Relaxed structures: SrAg2Te2

In SrAg2Te2, every Te atom was replaced by S or Se. Each began in the structure of SrAg2Te2, and the atoms and the lattice relaxed within its symmetry.

SrAg2Te2 (I4/mmm), relaxed in LDA (GPAW):
{"group": "I4/mmm", "cell": {"a": 4.158, "c": 14.685}, "sites": [["Ag", "4d", 0, 0.5, 0.25], ["Sr", "2a", 0, 0, 0], ["Te", "4e", 0, 0, 0.381]]}

SrAg2S2 (I4/mmm), unstable to distortion according to a learned potential, relaxed in LDA (GPAW):
{"group": "I4/mmm", "cell": {"a": 3.868, "c": 13.198}, "sites": [["Ag", "4d", 0, 0.5, 0.25], ["S", "4e", 0, 0, 0.3848], ["Sr", "2a", 0, 0, 0]]}

SrAg2Se2 (I4/mmm), held on the lattice of SrAg2Te2, relaxed in HSE06 (VASP):
{"group": "I4/mmm", "cell": {"a": 4.302, "c": 15.122}, "sites": [["Ag", "4d", 0, 0.5, 0.25], ["Se", "4e", 0, 0, 0.3773], ["Sr", "2a", 0, 0, 0]]}

SrAg2Se2 (I4/mmm), held on the lattice of SrAg2Te2, relaxed in PBEsol (Quantum ESPRESSO):
{"group": "I4/mmm", "cell": {"a": 4.22, "c": 14.882}, "sites": [["Ag", "4d", 0, 0.5, 0.25], ["Se", "4e", 0, 0, 0.3779], ["Sr", "2a", 0, 0, 0]]}

SrAg2Se2 (I4/mmm), held on the lattice of SrAg2Te2, relaxed in r2SCAN (VASP):
{"group": "I4/mmm", "cell": {"a": 4.281, "c": 15.221}, "sites": [["Ag", "4d", 0, 0.5, 0.25], ["Se", "4e", 0, 0, 0.3779], ["Sr", "2a", 0, 0, 0]]}

SrAg2Se2 (I4/mmm), held on the lattice of SrAg2Te2, relaxed in LDA (GPAW):
{"group": "I4/mmm", "cell": {"a": 4.158, "c": 14.685}, "sites": [["Ag", "4d", 0, 0.5, 0.25], ["Se", "4e", 0, 0, 0.3784], ["Sr", "2a", 0, 0, 0]]}
